Relaxed structures: Na3In2GaO6

A uniaxial stress strained Na3In2GaO6 along [0001]. Positive strain is tensile. The atoms and the rest of the lattice relaxed, so that the only stress is the imposed one.

Na3In2GaO6 (P-31m), relaxed in r2SCAN:
{"group": "P-31m", "cell": {"a": 5.406, "c": 5.657}, "sites": [["Ga", "1b", 0, 0, 0.5], ["In", "2d", "1/3", "2/3", 0.5], ["Na", "1a", 0, 0, 0], ["Na", "2c", "1/3", "2/3", 0], ["O", "6k", 0, 0.3134, 0.2959]]}

Na3In2GaO6 (P-31m), relaxed in PBEsol:
{"group": "P-31m", "cell": {"a": 5.412, "c": 5.679}, "sites": [["Ga", "1b", 0, 0, 0.5], ["In", "2d", "1/3", "2/3", 0.5], ["Na", "1a", 0, 0, 0], ["Na", "2c", "1/3", "2/3", 0], ["O", "6k", 0, 0.3135, 0.2956]]}

Na3In2GaO6 (P-31m), relaxed in r2SCAN+rVV10+SOC:
{"group": "P-31m", "cell": {"a": 5.388, "c": 5.63}, "sites": [["Ga", "1b", 0, 0, 0.5], ["In", "2d", "1/3", "2/3", 0.5], ["Na", "1a", 0, 0, 0], ["Na", "2c", "1/3", "2/3", 0], ["O", "6k", 0, 0.3134, 0.2947]]}

Na3In2GaO6 (P-31m), -2% uniaxial strain along [0001], relaxed in r2SCAN:
{"group": "P-31m", "cell": {"a": 5.413, "c": 5.543}, "sites": [["Ga", "1b", 0, 0, 0.5], ["In", "2d", "1/3", "2/3", 0.5], ["Na", "1a", 0, 0, 0], ["Na", "2c", "1/3", "2/3", 0], ["O", "6k", 0, 0.3136, 0.2935]]}

Na3In2GaO6 (P-31m), -2% uniaxial strain along [0001], relaxed in PBEsol:
{"group": "P-31m", "cell": {"a": 5.419, "c": 5.565}, "sites": [["Ga", "1b", 0, 0, 0.5], ["In", "2d", "1/3", "2/3", 0.5], ["Na", "1a", 0, 0, 0], ["Na", "2c", "1/3", "2/3", 0], ["O", "6k", 0, 0.3137, 0.2933]]}

Na3In2GaO6 (P-31m), -2% uniaxial strain along [0001], relaxed in r2SCAN+rVV10+SOC:
{"group": "P-31m", "cell": {"a": 5.396, "c": 5.518}, "sites": [["Ga", "1b", 0, 0, 0.5], ["In", "2d", "1/3", "2/3", 0.5], ["Na", "1a", 0, 0, 0], ["Na", "2c", "1/3", "2/3", 0], ["O", "6k", 0, 0.3136, 0.2924]]}

Na3In2GaO6 (P-31m), -1% uniaxial strain along [0001], relaxed in r2SCAN:
{"group": "P-31m", "cell": {"a": 5.41, "c": 5.6}, "sites": [["Ga", "1b", 0, 0, 0.5], ["In", "2d", "1/3", "2/3", 0.5], ["Na", "1a", 0, 0, 0], ["Na", "2c", "1/3", "2/3", 0], ["O", "6k", 0, 0.3135, 0.2947]]}

Na3In2GaO6 (P-31m), -1% uniaxial strain along [0001], relaxed in PBEsol:
{"group": "P-31m", "cell": {"a": 5.415, "c": 5.622}, "sites": [["Ga", "1b", 0, 0, 0.5], ["In", "2d", "1/3", "2/3", 0.5], ["Na", "1a", 0, 0, 0], ["Na", "2c", "1/3", "2/3", 0], ["O", "6k", 0, 0.3136, 0.2945]]}

Na3In2GaO6 (P-31m), -1% uniaxial strain along [0001], relaxed in r2SCAN+rVV10+SOC:
{"group": "P-31m", "cell": {"a": 5.392, "c": 5.574}, "sites": [["Ga", "1b", 0, 0, 0.5], ["In", "2d", "1/3", "2/3", 0.5], ["Na", "1a", 0, 0, 0], ["Na", "2c", "1/3", "2/3", 0], ["O", "6k", 0, 0.3135, 0.2935]]}

Na3In2GaO6 (P-31m), +1% uniaxial strain along [0001], relaxed in r2SCAN:
{"group": "P-31m", "cell": {"a": 5.404, "c": 5.713}, "sites": [["Ga", "1b", 0, 0, 0.5], ["In", "2d", "1/3", "2/3", 0.5], ["Na", "1a", 0, 0, 0], ["Na", "2c", "1/3", "2/3", 0], ["O", "6k", 0, 0.3134, 0.7029]]}

Na3In2GaO6 (P-31m), +1% uniaxial strain along [0001], relaxed in PBEsol:
{"group": "P-31m", "cell": {"a": 5.409, "c": 5.735}, "sites": [["Ga", "1b", 0, 0, 0.5], ["In", "2d", "1/3", "2/3", 0.5], ["Na", "1a", 0, 0, 0], ["Na", "2c", "1/3", "2/3", 0], ["O", "6k", 0, 0.3134, 0.7032]]}

Na3In2GaO6 (P-31m), +1% uniaxial strain along [0001], relaxed in r2SCAN+rVV10+SOC:
{"group": "P-31m", "cell": {"a": 5.385, "c": 5.687}, "sites": [["Ga", "1b", 0, 0, 0.5], ["In", "2d", "1/3", "2/3", 0.5], ["Na", "1a", 0, 0, 0], ["Na", "2c", "1/3", "2/3", 0], ["O", "6k", 0, 0.3133, 0.7041]]}

Na3In2GaO6 (P-31m), +2% uniaxial strain along [0001], relaxed in r2SCAN:
{"group": "P-31m", "cell": {"a": 5.401, "c": 5.77}, "sites": [["Ga", "1b", 0, 0, 0.5], ["In", "2d", "1/3", "2/3", 0.5], ["Na", "1a", 0, 0, 0], ["Na", "2c", "1/3", "2/3", 0], ["O", "6k", 0, 0.3133, 0.7017]]}

Na3In2GaO6 (P-31m), +2% uniaxial strain along [0001], relaxed in PBEsol:
{"group": "P-31m", "cell": {"a": 5.407, "c": 5.792}, "sites": [["Ga", "1b", 0, 0, 0.5], ["In", "2d", "1/3", "2/3", 0.5], ["Na", "1a", 0, 0, 0], ["Na", "2c", "1/3", "2/3", 0], ["O", "6k", 0, 0.3134, 0.702]]}

Na3In2GaO6 (P-31m), +2% uniaxial strain along [0001], relaxed in r2SCAN+rVV10+SOC:
{"group": "P-31m", "cell": {"a": 5.383, "c": 5.743}, "sites": [["Ga", "1b", 0, 0, 0.5], ["In", "2d", "1/3", "2/3", 0.5], ["Na", "1a", 0, 0, 0], ["Na", "2c", "1/3", "2/3", 0], ["O", "6k", 0, 0.3133, 0.7029]]}

Na3In2GaO6 (P-31m), +2% uniaxial strain along [0001], other dimensions held, relaxed in r2SCAN:
{"group": "P-31m", "cell": {"a": 5.406, "c": 5.77}, "sites": [["Ga", "1b", 0, 0, 0.5], ["In", "2d", "1/3", "2/3", 0.5], ["Na", "1a", 0, 0, 0], ["Na", "2c", "1/3", "2/3", 0], ["O", "6k", 0, 0.3133, 0.2984]]}

Na3In2GaO6 (P-31m), +2% uniaxial strain along [0001], other dimensions held, relaxed in PBEsol:
{"group": "P-31m", "cell": {"a": 5.412, "c": 5.792}, "sites": [["Ga", "1b", 0, 0, 0.5], ["In", "2d", "1/3", "2/3", 0.5], ["Na", "1a", 0, 0, 0], ["Na", "2c", "1/3", "2/3", 0], ["O", "6k", 0, 0.3134, 0.2982]]}

Na3In2GaO6 (P-31m), +2% uniaxial strain along [0001], other dimensions held, relaxed in r2SCAN+rVV10+SOC:
{"group": "P-31m", "cell": {"a": 5.388, "c": 5.743}, "sites": [["Ga", "1b", 0, 0, 0.5], ["In", "2d", "1/3", "2/3", 0.5], ["Na", "1a", 0, 0, 0], ["Na", "2c", "1/3", "2/3", 0], ["O", "6k", 0, 0.3133, 0.7027]]}
